Relaxed structures: Ti6Pb2O

In Ti6Pb2O, one Pb atom in 6 was replaced by Mn, Ge or In. All runs used one cell of 27 atoms, in which the atoms and the lattice relaxed.

Mn substituting for Pb in Ti6Pb2O (P-3m1), 1 in 6, spin-polarized, relaxed in PBEsol:
{"group": "R3", "cell": {"a": 10.195, "c": 14.233}, "sites": [["Mn", "3a", 0, 0, 0.5833], ["O", "9b", 0.0029, 0.3408, 0.0005], ["Pb", "3a", 0, 0, 0.2513], ["Pb", "3a", 0, 0, 0.9206], ["Pb", "9b", 0.0038, 0.6685, 0.7471], ["Ti", "9b", 0.0005, 0.4934, 0.579], ["Ti", "9b", 0.0012, 0.1772, 0.0873], ["Ti", "9b", 0.0035, 0.1673, 0.4254], ["Ti", "9b", 0.0096, 0.4981, 0.2465], ["Ti", "9b", 0.1667, 0.0047, 0.7492], ["Ti", "9b", 0.1707, 0.8269, 0.2468]]}

Mn substituting for Pb in Ti6Pb2O (P-3m1), 1 in 6, spin-polarized, relaxed in r2SCAN:
{"group": "R3", "cell": {"a": 10.295, "c": 14.431}, "sites": [["Mn", "3a", 0, 0, 0.2498], ["O", "9b", 0.0022, 0.3307, 0.0006], ["Pb", "3a", 0, 0, 0.5864], ["Pb", "3a", 0, 0, 0.92], ["Pb", "9b", 0.0027, 0.6675, 0.4135], ["Ti", "9b", 0.0006, 0.1742, 0.7548], ["Ti", "9b", 0.0011, 0.4938, 0.2446], ["Ti", "9b", 0.0033, 0.1707, 0.0924], ["Ti", "9b", 0.0112, 0.5003, 0.9132], ["Ti", "9b", 0.1671, 0.0052, 0.4159], ["Ti", "9b", 0.17, 0.3404, 0.9129]]}

Ge substituting for Pb in Ti6Pb2O (P-3m1), 1 in 6, relaxed in PBEsol:
{"group": "R3", "cell": {"a": 10.2, "c": 14.202}, "sites": [["Ge", "3a", 0, 0, 0.5849], ["O", "9b", 0.0032, 0.3289, 0.334], ["Pb", "3a", 0, 0, 0.2512], ["Pb", "3a", 0, 0, 0.9204], ["Pb", "9b", 0.0037, 0.6687, 0.7471], ["Ti", "9b", 0.0004, 0.4941, 0.5795], ["Ti", "9b", 0.0016, 0.1779, 0.0877], ["Ti", "9b", 0.0035, 0.1671, 0.4245], ["Ti", "9b", 0.0095, 0.4966, 0.2458], ["Ti", "9b", 0.168, 0.004, 0.7495], ["Ti", "9b", 0.1719, 0.3449, 0.2463]]}

Ge substituting for Pb in Ti6Pb2O (P-3m1), 1 in 6, relaxed in r2SCAN:
{"group": "R3", "cell": {"a": 10.266, "c": 14.358}, "sites": [["Ge", "3a", 0, 0, 0.2518], ["O", "9b", 0.0021, 0.3292, 0.0006], ["Pb", "3a", 0, 0, 0.5871], ["Pb", "3a", 0, 0, 0.9184], ["Pb", "9b", 0.0037, 0.6688, 0.4134], ["Ti", "9b", 0.0005, 0.4942, 0.2454], ["Ti", "9b", 0.0019, 0.1768, 0.755], ["Ti", "9b", 0.0032, 0.1674, 0.0917], ["Ti", "9b", 0.0101, 0.498, 0.9118], ["Ti", "9b", 0.1685, 0.0045, 0.417], ["Ti", "9b", 0.1717, 0.345, 0.9127]]}

In substituting for Pb in Ti6Pb2O (P-3m1), 1 in 6, relaxed in PBEsol:
{"group": "R3", "cell": {"a": 10.265, "c": 14.265}, "sites": [["In", "3a", 0, 0, 0.5866], ["O", "9b", 0.0003, 0.3348, 0.0001], ["Pb", "3a", 0, 0, 0.2535], ["Pb", "3a", 0, 0, 0.9203], ["Pb", "9b", 0.0008, 0.6673, 0.7464], ["Ti", "9b", 0.0001, 0.4944, 0.5793], ["Ti", "9b", 0.0003, 0.1731, 0.0876], ["Ti", "9b", 0.0004, 0.1713, 0.4219], ["Ti", "9b", 0.0023, 0.4953, 0.2455], ["Ti", "9b", 0.1635, 0.4962, 0.4199], ["Ti", "9b", 0.1639, 0.3358, 0.2458]]}

In substituting for Pb in Ti6Pb2O (P-3m1), 1 in 6, relaxed in r2SCAN:
{"group": "R3", "cell": {"a": 10.335, "c": 14.413}, "sites": [["In", "3a", 0, 0, 0.2535], ["O", "9b", 0.0006, 0.3345, 0.6668], ["Pb", "3a", 0, 0, 0.5871], ["Pb", "3a", 0, 0, 0.9205], ["Pb", "9b", 0.0007, 0.6673, 0.4128], ["Ti", "9b", 0.0001, 0.4948, 0.2452], ["Ti", "9b", 0.0003, 0.1711, 0.0894], ["Ti", "9b", 0.0004, 0.1726, 0.755], ["Ti", "9b", 0.0024, 0.4957, 0.9115], ["Ti", "9b", 0.1635, 0.4961, 0.0871], ["Ti", "9b", 0.164, 0.3359, 0.9118]]}
